Relaxed structures: Ti2GeSi3

Shear strain was applied to Ti2GeSi3 between [100] and [010]. The strain is the decrease of the right angle between them, in hundredths of a radian. Indices refer to the conventional cell of the ordered crystal (C2). Only the atoms relaxed in the strained cells.

Ti2GeSi3 (C2), +0.75% shear strain between [100] and [010], relaxed in PBE (GPAW):
6
Lattice="-2.4205 4.1782 0 -2.4519 -4.1964 0 2.4414 0.0092 4.3202" pbc="T T T"
Ge -2.447 -2.811 0
Si -2.426 2.815 0
Si -1.228 -3.492 2.16
Si -1.219 -0.738 2.16
Ti -1.207 2.101 2.163
Ti 0.005 0.001 4.317

Ti2GeSi3 (C2), +1.5% shear strain between [100] and [010], relaxed in PBE (GPAW):
6
Lattice="-2.4048 4.169 0 -2.4676 -4.2056 0 2.4414 0.0183 4.3202" pbc="T T T"
Ge -2.458 -2.82 0
Si -2.416 2.806 0.001
Si -1.24 -3.497 2.16
Si -1.223 -0.743 2.16
Ti -1.198 2.096 2.166
Ti 0.006 0.001 4.314

Ti2GeSi3 (C2), +2.25% shear strain between [100] and [010], relaxed in PBE (GPAW):
6
Lattice="-2.3891 4.1599 0 -2.4834 -4.2147 0 2.4414 0.0275 4.3202" pbc="T T T"
Si -2.406 2.797 0.001
Si -1.252 -3.501 2.161
Si -1.226 -0.747 2.16
Ti -1.19 2.092 2.169
Ge -0.028 -2.802 4.32
Ti 0.006 0.001 4.311
